Relaxed structures: LaY4LuO9

In LaY4LuO9, one O atom in 27 (next to 2 La and 3 Y) was replaced by N, S or Cl. All runs used one cell of 45 atoms, in which the atoms and the lattice relaxed.

LaY4LuO9 (Cm), relaxed in HSE06:
{"group": "Cm", "cell": {"a": 13.975, "b": 3.516, "c": 8.659, "beta": 99.15}, "sites": [["La", "2a", 0.0401, 0, 0.8085], ["Lu", "2a", 0.3078, 0, 0.8611], ["O", "2a", 0.0126, 0.5, 0.0115], ["O", "2a", 0.0191, 0.5, 0.6362], ["O", "2a", 0.1283, 0, 0.291], ["O", "2a", 0.1847, 0, 0.9832], ["O", "2a", 0.1942, 0, 0.6384], ["O", "2a", 0.2895, 0.5, 0.3811], ["O", "2a", 0.3307, 0.5, 0.0238], ["O", "2a", 0.366, 0.5, 0.7145], ["O", "2a", 0.4653, 0, 0.3337], ["Y", "2a", 0.1332, 0.5, 0.4845], ["Y", "2a", 0.1956, 0.5, 0.1412], ["Y", "2a", 0.3627, 0, 0.5082], ["Y", "2a", 0.4703, 0.5, 0.1831]]}

N substituting for O (next to 2 La and 3 Y) in LaY4LuO9 (Cm), 1 in 27, spin-polarized, relaxed in r2SCAN (doubtful: the result may have an error that comes from the set-up or the analysis):
45
Lattice="-1.4333 0 8.5573 6.9698 -5.3063 0.0699 6.9698 5.3063 0.0699" pbc="T T T"
N 6.921 3.538 0.08
O 7.18 -3.519 0.211
O 7.18 -0.019 0.211
O 4.563 1.713 0.243
O 4.593 -1.769 0.251
O 11.533 0.056 0.313
Y 2.51 1.758 1.218
Y 2.542 -1.769 1.259
Y 9.48 0.011 1.288
Y 6.306 -1.769 1.648
Y 13.23 0.051 1.728
Y 6.261 1.718 1.658
O 1.366 -0.001 2.513
O 8.372 -1.769 2.583
O 8.336 1.77 2.583
O 5.999 3.538 2.879
O 6.027 -3.512 2.957
O 6.027 -0.025 2.957
O 3.491 -1.769 3.308
O 10.485 0.022 3.35
O 3.515 1.747 3.28
Y 8.157 -3.535 4.239
Y 8.157 -0.002 4.239
Y 8.108 3.538 4.214
Y 4.321 -3.528 4.426
Y 4.321 -0.009 4.426
Y 4.287 3.538 4.381
O 6.344 -3.521 5.535
O 8.854 -1.769 5.531
O 1.79 -0.016 5.485
O 6.344 -0.017 5.535
O 6.286 3.538 5.488
O 8.76 1.785 5.555
O 4.078 -1.769 6.177
O 11.034 0.056 6.222
O 4.065 1.713 6.152
La -0.618 0.007 6.903
La 6.391 -1.769 7.028
La 6.352 1.761 6.972
Lu 3.031 -0.016 7.399
Lu 10.114 -1.769 7.524
Lu 10.001 1.785 7.469
O 1.144 -0.036 8.429
O 8.189 -1.769 8.507
O 8.114 1.804 8.499

N substituting for O (next to 2 La and 3 Y) in LaY4LuO9 (Cm), 1 in 27, spin-polarized, relaxed in PBEsol (doubtful: the result may have an error that comes from the set-up or the analysis):
45
Lattice="-1.4217 0 8.4995 6.9111 -5.2758 0.069 6.9111 5.2758 0.069" pbc="T T T"
N 6.851 3.517 0.07
O 7.123 -3.498 0.206
O 4.555 -1.759 0.244
O 7.123 -0.019 0.206
O 4.524 1.701 0.24
O 11.436 0.058 0.309
Y 2.516 -1.759 1.246
Y 2.484 1.748 1.209
Y 9.395 0.01 1.278
Y 6.251 -1.759 1.642
Y 6.211 1.714 1.646
Y 13.123 0.045 1.715
O 1.363 -0.004 2.496
O 8.306 -1.759 2.567
O 8.274 1.762 2.565
O 5.992 -3.495 2.945
O 5.992 -0.022 2.945
O 5.96 3.517 2.867
O 3.475 -1.759 3.275
O 10.4 0.022 3.322
O 3.489 1.737 3.253
Y 8.084 -3.517 4.211
Y 8.084 0 4.211
Y 8.04 3.517 4.184
Y 4.284 -3.51 4.396
Y 4.284 -0.008 4.396
Y 4.246 3.517 4.355
O 1.771 -0.018 5.448
O 6.228 3.517 5.448
O 6.282 -3.509 5.505
O 8.764 -1.759 5.493
O 6.282 -0.008 5.505
O 8.682 1.776 5.517
O 4.046 -1.759 6.123
O 4.025 1.71 6.102
O 10.936 0.049 6.171
La -0.62 -0.003 6.862
La 6.291 1.761 6.931
La 6.338 -1.759 6.981
Lu 3.007 -0.016 7.346
Lu 9.918 1.775 7.415
Lu 10.038 -1.759 7.478
O 1.132 -0.033 8.373
O 8.043 1.792 8.442
O 8.118 -1.759 8.453

N substituting for O (next to 2 La and 3 Y) in LaY4LuO9 (Cm), 1 in 27, spin-polarized, relaxed in HSE06 (doubtful: the result may have an error that comes from the set-up or the analysis):
45
Lattice="-1.4452 0 8.5414 6.9719 -5.2988 0.0604 6.9719 5.2988 0.0604" pbc="T T T"
N 6.936 3.533 0.067
O 7.18 -3.514 0.191
O 7.18 -0.019 0.191
O 4.562 1.715 0.249
O 4.59 -1.766 0.26
O 11.534 0.051 0.309
Y 2.512 1.756 1.213
Y 2.544 -1.766 1.257
Y 9.484 0.01 1.273
Y 6.318 -1.766 1.63
Y 6.275 1.714 1.639
Y 13.247 0.052 1.7
O 1.36 0 2.51
O 8.369 -1.766 2.565
O 8.332 1.767 2.57
O 6.018 -3.508 2.93
O 6.018 -0.025 2.93
O 5.989 3.533 2.854
O 3.474 -1.766 3.311
O 10.471 0.023 3.34
O 3.499 1.744 3.28
Y 8.158 -3.53 4.221
Y 8.158 -0.003 4.221
Y 8.106 3.533 4.199
Y 4.326 -3.523 4.403
Y 4.326 -0.01 4.403
Y 4.287 3.533 4.356
O 6.344 -3.509 5.512
O 8.852 -1.766 5.502
O 1.761 -0.015 5.476
O 6.344 -0.023 5.512
O 8.733 1.782 5.537
O 6.278 3.533 5.47
O 4.069 1.698 6.135
O 4.075 -1.766 6.161
O 11.041 0.068 6.195
La -0.619 0.012 6.878
La 6.353 1.754 6.938
La 6.383 -1.766 6.999
Lu 3.024 -0.015 7.385
Lu 9.996 1.782 7.446
Lu 10.107 -1.766 7.497
O 1.127 -0.035 8.418
O 8.172 -1.766 8.48
O 8.099 1.801 8.478

S substituting for O (next to 2 La and 3 Y) in LaY4LuO9 (Cm), 1 in 27, relaxed in r2SCAN:
45
Lattice="-1.4749 0 8.62 6.9572 -5.3654 0.0339 6.9572 5.3654 0.0339" pbc="T T T"
S 6.982 3.577 0.09
O 7.112 -3.545 0.158
O 4.587 -1.788 0.224
O 7.112 -0.032 0.158
O 11.477 0.037 0.243
O 4.52 1.751 0.209
Y 2.566 -1.788 1.228
Y 9.426 0.016 1.232
Y 2.469 1.772 1.198
Y 6.312 -1.788 1.599
Y 13.05 0.095 1.811
Y 6.093 1.694 1.777
O 8.376 -1.788 2.554
O 1.296 0.077 2.552
O 8.253 1.712 2.586
O 5.964 -3.466 2.953
O 5.964 -0.111 2.953
O 5.995 3.577 2.964
O 3.608 1.762 3.222
O 3.376 -1.788 3.337
O 10.566 0.027 3.256
Y 8.127 -3.548 4.203
Y 8.127 -0.029 4.203
Y 8.066 3.577 4.179
Y 4.269 -3.547 4.437
Y 4.269 -0.03 4.437
Y 4.275 3.577 4.427
O 6.327 -3.47 5.487
O 8.923 -1.788 5.477
O 6.327 -0.107 5.487
O 1.749 0.022 5.507
O 8.706 1.766 5.541
O 6.283 3.577 5.539
O 4.003 -1.788 6.195
O 11.031 0.114 6.192
O 4.074 1.675 6.158
La -0.545 0.089 6.851
La 6.412 1.7 6.885
La 6.265 -1.788 7.056
Lu 9.997 -1.788 7.513
Lu 3.027 0.002 7.458
Lu 9.984 1.786 7.492
O 8.088 -1.788 8.504
O 1.127 -0.022 8.49
O 8.084 1.811 8.524

S substituting for O (next to 2 La and 3 Y) in LaY4LuO9 (Cm), 1 in 27, relaxed in PBEsol:
45
Lattice="-1.4646 0 8.5638 6.8893 -5.3397 0.0303 6.8893 5.3397 0.0303" pbc="T T T"
O 7.04 -3.526 0.147
O 7.04 -0.034 0.147
S 6.909 3.56 0.096
O 4.54 -1.78 0.22
O 11.368 0.036 0.226
O 4.479 1.744 0.195
Y 2.532 -1.78 1.223
Y 9.333 0.016 1.218
Y 2.444 1.764 1.187
Y 6.256 -1.78 1.585
Y 12.908 0.091 1.807
Y 6.019 1.689 1.777
O 8.312 -1.78 2.536
O 1.29 0.082 2.539
O 8.18 1.698 2.569
O 5.931 -3.442 2.943
O 5.931 -0.118 2.943
O 5.96 3.56 2.952
O 10.513 0.028 3.197
O 3.624 1.752 3.167
O 3.348 -1.78 3.313
Y 8.029 -3.532 4.172
Y 8.029 -0.028 4.172
Y 7.985 3.56 4.159
Y 4.228 -3.532 4.403
Y 4.228 -0.028 4.403
Y 4.233 3.56 4.39
O 8.825 -1.78 5.428
O 6.252 -3.455 5.456
O 6.252 -0.105 5.456
O 1.712 0.023 5.476
O 8.601 1.756 5.506
O 6.208 3.56 5.512
O 3.952 -1.78 6.144
O 10.912 0.11 6.128
O 4.023 1.67 6.098
La -0.556 0.087 6.815
La 6.334 1.693 6.845
La 6.193 -1.78 7.01
Lu 9.895 -1.78 7.45
Lu 2.991 0 7.405
Lu 9.88 1.78 7.436
O 8 -1.78 8.447
O 1.104 -0.024 8.438
O 7.993 1.804 8.468

S substituting for O (next to 2 La and 3 Y) in LaY4LuO9 (Cm), 1 in 27, relaxed in HSE06:
45
Lattice="-1.4939 0 8.6047 6.9659 -5.358 0.02 6.9659 5.358 0.02" pbc="T T T"
O 7.123 -3.534 0.143
O 7.123 -0.038 0.143
S 7 3.572 0.065
O 4.589 -1.786 0.226
O 11.489 0.034 0.232
O 4.523 1.752 0.212
Y 2.573 -1.786 1.217
Y 9.436 0.015 1.212
Y 2.47 1.771 1.192
Y 6.323 -1.786 1.586
Y 6.122 1.69 1.748
Y 13.088 0.096 1.768
O 8.373 -1.786 2.533
O 1.289 0.081 2.546
O 8.255 1.705 2.566
O 5.955 -3.468 2.926
O 5.955 -0.105 2.926
O 5.989 3.572 2.928
O 10.545 0.028 3.247
O 3.579 1.758 3.227
O 3.363 -1.786 3.331
Y 8.139 -3.544 4.183
Y 8.139 -0.028 4.183
Y 8.065 3.572 4.155
Y 4.278 -3.541 4.413
Y 4.278 -0.031 4.413
Y 4.269 3.572 4.392
O 8.954 -1.786 5.435
O 6.339 -3.456 5.465
O 6.339 -0.116 5.465
O 1.713 0.018 5.496
O 8.679 1.768 5.516
O 6.271 3.572 5.506
O 4.08 1.641 6.138
O 3.999 -1.786 6.173
O 11.046 0.145 6.158
La -0.554 0.087 6.824
La 6.412 1.699 6.844
La 6.248 -1.786 7.036
Lu 3.015 0.002 7.438
Lu 9.994 -1.786 7.487
Lu 9.981 1.784 7.458
O 8.075 -1.786 8.472
O 1.104 -0.019 8.475
O 8.07 1.805 8.495

Cl substituting for O (next to 2 La and 3 Y) in LaY4LuO9 (Cm), 1 in 27, relaxed in r2SCAN:
45
Lattice="-1.4347 0 8.639 6.9391 -5.35 0.0636 6.9391 5.35 0.0636" pbc="T T T"
O 7.095 -3.583 0.219
O 7.095 0.016 0.219
O 4.538 1.772 0.226
Cl 6.959 3.567 0.151
O 4.603 -1.783 0.265
O 11.477 0.011 0.29
Y 2.464 1.76 1.201
Y 2.634 -1.783 1.297
Y 9.403 0.024 1.264
Y 6.346 -1.783 1.604
Y 6.051 1.639 1.842
Y 12.99 0.144 1.906
O 1.296 0.047 2.528
O 8.391 -1.783 2.584
O 8.236 1.736 2.592
O 5.965 -3.427 3.004
O 5.965 -0.14 3.004
O 5.997 3.567 2.969
O 3.628 1.744 3.231
O 10.567 0.04 3.295
O 3.378 -1.783 3.393
Y 8.111 -3.535 4.23
Y 8.111 -0.031 4.23
Y 8.044 3.567 4.217
Y 4.267 -3.537 4.486
Y 4.267 -0.03 4.486
Y 4.299 3.567 4.45
O 6.31 -3.459 5.51
O 8.897 -1.783 5.52
O 6.31 -0.108 5.51
O 1.782 0.029 5.52
O 8.721 1.754 5.584
O 6.284 3.567 5.609
O 4.086 1.711 6.218
O 4.007 -1.783 6.264
O 11.025 0.072 6.281
La -0.495 0.121 6.853
La 6.444 1.662 6.917
La 6.292 -1.783 7.099
Lu 9.939 -1.783 7.509
Lu 3.048 0.005 7.495
Lu 9.987 1.778 7.559
O 1.146 -0.07 8.517
O 8.088 -1.783 8.553
O 8.085 1.853 8.581

Cl substituting for O (next to 2 La and 3 Y) in LaY4LuO9 (Cm), 1 in 27, relaxed in PBEsol:
45
Lattice="-1.4221 0 8.5803 6.8728 -5.323 0.0623 6.8728 5.323 0.0623" pbc="T T T"
O 7.025 -3.565 0.211
O 7.025 0.016 0.211
O 4.498 1.767 0.214
Cl 6.892 3.549 0.159
O 4.557 -1.774 0.26
O 11.371 0.007 0.276
Y 2.441 1.75 1.191
Y 2.6 -1.774 1.291
Y 9.314 0.024 1.254
Y 6.289 -1.774 1.595
Y 5.983 1.633 1.839
Y 12.856 0.142 1.901
O 1.291 0.05 2.514
O 8.326 -1.774 2.569
O 8.164 1.724 2.577
O 5.931 -3.403 2.997
O 5.931 -0.146 2.997
O 5.959 3.549 2.954
O 10.506 0.042 3.244
O 3.633 1.733 3.182
O 3.35 -1.774 3.368
Y 8.022 -3.519 4.202
Y 8.022 -0.03 4.202
Y 7.963 3.549 4.193
Y 4.259 3.549 4.414
Y 4.228 -3.521 4.454
Y 4.228 -0.028 4.454
O 6.242 -3.44 5.484
O 8.805 -1.774 5.474
O 6.242 -0.109 5.484
O 1.749 0.03 5.489
O 8.622 1.744 5.551
O 6.214 3.549 5.579
O 3.96 -1.774 6.211
O 10.913 0.07 6.219
O 4.04 1.704 6.157
La -0.502 0.117 6.813
La 6.37 1.657 6.876
La 6.219 -1.774 7.057
Lu 9.844 -1.774 7.448
Lu 3.016 0.004 7.442
Lu 9.889 1.771 7.504
O 8.004 -1.774 8.496
O 1.126 -0.069 8.461
O 7.998 1.844 8.523

Cl substituting for O (next to 2 La and 3 Y) in LaY4LuO9 (Cm), 1 in 27, relaxed in HSE06:
45
Lattice="-1.4499 0 8.6243 6.9459 -5.3402 0.0524 6.9459 5.3402 0.0524" pbc="T T T"
Cl 6.972 3.56 0.124
O 7.106 -3.573 0.206
O 7.106 0.013 0.206
O 4.538 1.77 0.233
O 4.604 -1.78 0.269
O 11.484 0.01 0.285
Y 9.41 0.022 1.248
Y 2.464 1.758 1.196
Y 2.641 -1.78 1.29
Y 6.355 -1.78 1.591
Y 6.078 1.635 1.816
Y 13.024 0.146 1.869
O 1.29 0.048 2.522
O 8.386 -1.78 2.565
O 8.236 1.732 2.575
O 5.991 3.56 2.939
O 5.953 -3.427 2.976
O 5.953 -0.134 2.976
O 3.598 1.741 3.24
O 10.544 0.039 3.292
O 3.367 -1.78 3.388
Y 8.121 -3.529 4.213
Y 8.121 -0.031 4.213
Y 8.042 3.56 4.198
Y 4.297 3.56 4.423
Y 4.275 -3.53 4.464
Y 4.275 -0.03 4.464
O 6.318 -3.447 5.484
O 8.917 -1.78 5.482
O 6.318 -0.113 5.484
O 1.755 0.027 5.508
O 8.701 1.753 5.56
O 6.28 3.56 5.585
O 4.008 -1.78 6.246
O 4.093 1.69 6.204
O 11.039 0.09 6.257
La -0.502 0.123 6.831
La 6.444 1.657 6.883
La 6.281 -1.78 7.079
Lu 9.937 -1.78 7.483
Lu 3.037 0.006 7.477
Lu 9.983 1.774 7.529
O 8.078 -1.78 8.525
O 1.126 -0.07 8.506
O 8.072 1.85 8.558
